Cubic Ag2CdPb from first principles

This crystal was modelled from Li2CdPb (F-43m) by replacing Li by Ag.

Method
The geometry is from r2SCAN (VASP, 520 eV cutoff) under symmetry constraints. Values from PBEsol (Quantum ESPRESSO), the machine-learned potential PET-OMat-S and LAK (VASP) follow a separate relaxation.

Computing times, on virtual CPUs of a shared server
Method | k-points | One run
r2SCAN (VASP) | 9×9×9 | not given
r2SCAN (GPAW) | 9×9×9 | 2.1 min on 2 CPUs
PBEsol (Quantum ESPRESSO) | 9×9×9 | not given
LAK (VASP) | 9×9×9 | not given
PET-OMat-S | n/a | under 1 s on 1 CPU
One run is the wall time to compute the 4-atom cell from scratch, at fixed geometry with those k-points, plus any analysis of its bands, orbitals and charges, which differs between methods.

A machine-learned potential finds that this structure, once disturbed, distorts and gains at least 101 meV per atom. The density of states is a broadened average over interpolated bands, and can be 20% or more from the value at the Fermi level itself. The Fermi velocity is from interpolated bands, which at times puts it 10 to 20% too low.

Structure
The crystal is cubic, F-43m (No. 216), with a = 7.027 Å. Its sites are Ag 4d (1/4, 1/4, 3/4), 4b (0, 0, 1/2); Cd 4c (1/4, 1/4, 1/4); Pb 4a (0, 0, 0).

Properties
Formation energy (eV/atom): r2SCAN gives 0.140, PBEsol gives 0.135, PET-OMat-S gives 0.106, LAK gives 0.129
Volume per atom (Å³): r2SCAN gives 21.69, PBEsol gives 20.79, PET-OMat-S gives 22.35, LAK gives 24.32
Density of states at E_F (states/eV per atom): r2SCAN gives 0.34, PBEsol gives 0.35, LAK gives 0.36
Mean Fermi velocity (10⁵ m/s): r2SCAN gives 10.9, PBEsol gives 10.8, LAK gives 10.3

It has no band gap in r2SCAN.

Stability
At 0 K, PET-OMat-S finds it unstable against strain. In r2SCAN it is unstable against its elements.